Relaxed structures: Zn5Ga

A uniaxial stress strained Zn5Ga along [1-100]. Positive strain is tensile. The atoms and the rest of the lattice relaxed, so that the only stress is the imposed one.

Zn5Ga (P-6m2), relaxed in PBEsol (GPAW):
{"group": "P-6m2", "cell": {"a": 2.679, "c": 14.204}, "sites": [["Ga", "1e", "2/3", "1/3", 0], ["Zn", "1d", "1/3", "2/3", 0.5], ["Zn", "2h", "1/3", "2/3", 0.1821], ["Zn", "2i", "2/3", "1/3", 0.3423]]}

Zn5Ga (P-6m2), -1.5% uniaxial strain along [1-100], relaxed in PBEsol (GPAW):
{"group": "Amm2", "cell": {"a": 14.517, "b": 2.669, "c": 4.57}, "sites": [["Ga", "2a", 0, 0, 0.6545], ["Zn", "2b", 0.5, 0, 0.3361], ["Zn", "4c", 0.1816, 0, 0.336], ["Zn", "4c", 0.342, 0, 0.6687]]}

Zn5Ga (P-6m2), -3% uniaxial strain along [1-100], relaxed in PBEsol (GPAW):
{"group": "Amm2", "cell": {"a": 14.623, "b": 2.68, "c": 4.5}, "sites": [["Ga", "2a", 0, 0, 0.6435], ["Zn", "2b", 0.5, 0, 0.3382], ["Zn", "4c", 0.1814, 0, 0.3385], ["Zn", "4c", 0.342, 0, 0.6706]]}

Zn5Ga (P-6m2), -4.5% uniaxial strain along [1-100], relaxed in PBEsol (GPAW):
{"group": "Amm2", "cell": {"a": 14.681, "b": 2.696, "c": 4.43}, "sites": [["Ga", "2a", 0, 0, 0.6378], ["Zn", "2b", 0.5, 0, 0.3394], ["Zn", "4c", 0.1803, 0, 0.3395], ["Zn", "4c", 0.3415, 0, 0.6718]]}

Zn5Ga (P-6m2), -4.5% uniaxial strain along [1-100], other dimensions held, relaxed in PBEsol (GPAW):
{"group": "Amm2", "cell": {"a": 14.214, "b": 2.678, "c": 4.43}, "sites": [["Ga", "2a", 0, 0, 0.6424], ["Zn", "2b", 0.5, 0, 0.3381], ["Zn", "4c", 0.1803, 0, 0.3382], ["Zn", "4c", 0.3413, 0, 0.6716]]}
